Relaxed structures: In2GaSb3

One point defect at a time was put into In2GaSb3: In vacancy (site 1 of 2); In vacancy (site 2 of 2); Sb vacancy (next to 1 Ga and 3 In). The perfect cell has 24 atoms. Its lattice was held, and the atoms relaxed.

A neutral In vacancy (site 1 of 2) in In2GaSb3 (P3m1), 24-atom cell, relaxed in r2SCAN:
{"group": "P3m1", "cell": {"a": 9.075, "c": 11.143}, "sites": [["Ga", "1c", "2/3", "1/3", 0.3354], ["Ga", "3d", 0.1652, 0.3304, 0.3238], ["In", "1b", "1/3", "2/3", 0.657], ["In", "3d", 0.0096, 0.5048, 0.0092], ["In", "3d", 0.3171, 0.1585, 0.6655], ["Sb", "1a", 0, 0, 0.7865], ["Sb", "1b", "1/3", "2/3", 0.3981], ["Sb", "1c", "2/3", "1/3", 0.094], ["Sb", "3d", 0.1478, 0.2956, 0.0844], ["Sb", "3d", 0.3303, 0.1651, 0.4072], ["Sb", "3d", 0.5009, 0.0019, 0.7514]]}

A neutral In vacancy (site 1 of 2) in In2GaSb3 (P3m1), 24-atom cell, relaxed in PBEsol:
{"group": "P3m1", "cell": {"a": 9.03, "c": 11.081}, "sites": [["Ga", "1a", 0, 0, 0.3369], ["Ga", "3d", 0.0043, 0.5021, 0.3208], ["In", "1c", "2/3", "1/3", 0.6542], ["In", "3d", 0.1766, 0.3533, 0.6671], ["In", "3d", 0.3473, 0.1737, 0.0113], ["Sb", "1a", 0, 0, 0.0943], ["Sb", "1b", "1/3", "2/3", 0.7985], ["Sb", "1c", "2/3", "1/3", 0.3939], ["Sb", "3d", 0.0516, 0.5258, 0.0798], ["Sb", "3d", 0.169, 0.3379, 0.4079], ["Sb", "3d", 0.3318, 0.1659, 0.7523]]}

A neutral In vacancy (site 2 of 2) in In2GaSb3 (P3m1), 24-atom cell, relaxed in r2SCAN:
{"group": "P3m1", "cell": {"a": 9.075, "c": 11.143}, "sites": [["Ga", "1c", "2/3", "1/3", 0.3303], ["Ga", "3d", 0.1703, 0.3407, 0.3397], ["In", "1a", 0, 0, 0.0082], ["In", "3d", 0.0026, 0.5013, 0.9932], ["In", "3d", 0.3432, 0.1716, 0.6673], ["Sb", "1a", 0, 0, 0.7515], ["Sb", "1b", "1/3", "2/3", 0.4277], ["Sb", "1c", "2/3", "1/3", 0.0876], ["Sb", "3d", 0.04, 0.52, 0.7392], ["Sb", "3d", 0.1689, 0.3379, 0.0974], ["Sb", "3d", 0.3332, 0.1666, 0.408]]}

A neutral In vacancy (site 2 of 2) in In2GaSb3 (P3m1), 24-atom cell, relaxed in PBEsol:
{"group": "P3m1", "cell": {"a": 9.03, "c": 11.081}, "sites": [["Ga", "1b", "1/3", "2/3", 0.3294], ["Ga", "3d", 0.3228, 0.1614, 0.3422], ["In", "1c", "2/3", "1/3", 0.0093], ["In", "3d", 0.0139, 0.5069, 0.6692], ["In", "3d", 0.1648, 0.3297, 0.989], ["Sb", "1a", 0, 0, 0.4395], ["Sb", "1b", "1/3", "2/3", 0.0845], ["Sb", "1c", "2/3", "1/3", 0.752], ["Sb", "3d", 0.1392, 0.2784, 0.7341], ["Sb", "3d", 0.3267, 0.1634, 0.0986], ["Sb", "3d", 0.5, 0, 0.4086]]}

A neutral Sb vacancy (next to 1 Ga and 3 In) in In2GaSb3 (P3m1), 24-atom cell, relaxed in r2SCAN:
{"group": "P3m1", "cell": {"a": 9.075, "c": 11.143}, "sites": [["Ga", "1a", 0, 0, 0.3668], ["Ga", "3d", 0.5037, 0.0075, 0.3227], ["In", "1b", "1/3", "2/3", 0.0113], ["In", "1c", "2/3", "1/3", 0.6697], ["In", "3d", 0.1664, 0.3328, 0.6585], ["In", "3d", 0.2812, 0.1406, 0.0122], ["Sb", "1b", "1/3", "2/3", 0.751], ["Sb", "1c", "2/3", "1/3", 0.4096], ["Sb", "3d", 0.1699, 0.3398, 0.4002], ["Sb", "3d", 0.3288, 0.1644, 0.7542], ["Sb", "3d", 0.5048, 0.0096, 0.0845]]}

A neutral Sb vacancy (next to 1 Ga and 3 In) in In2GaSb3 (P3m1), 24-atom cell, relaxed in PBEsol:
{"group": "P3m1", "cell": {"a": 9.03, "c": 11.081}, "sites": [["Ga", "1a", 0, 0, 0.3629], ["Ga", "3d", 0.5039, 0.0078, 0.3222], ["In", "1b", "1/3", "2/3", 0.0128], ["In", "1c", "2/3", "1/3", 0.6718], ["In", "3d", 0.1663, 0.3326, 0.6575], ["In", "3d", 0.2746, 0.1373, 0.0141], ["Sb", "1b", "1/3", "2/3", 0.7515], ["Sb", "1c", "2/3", "1/3", 0.411], ["Sb", "3d", 0.1702, 0.3405, 0.3992], ["Sb", "3d", 0.3277, 0.1639, 0.7557], ["Sb", "3d", 0.506, 0.012, 0.083]]}
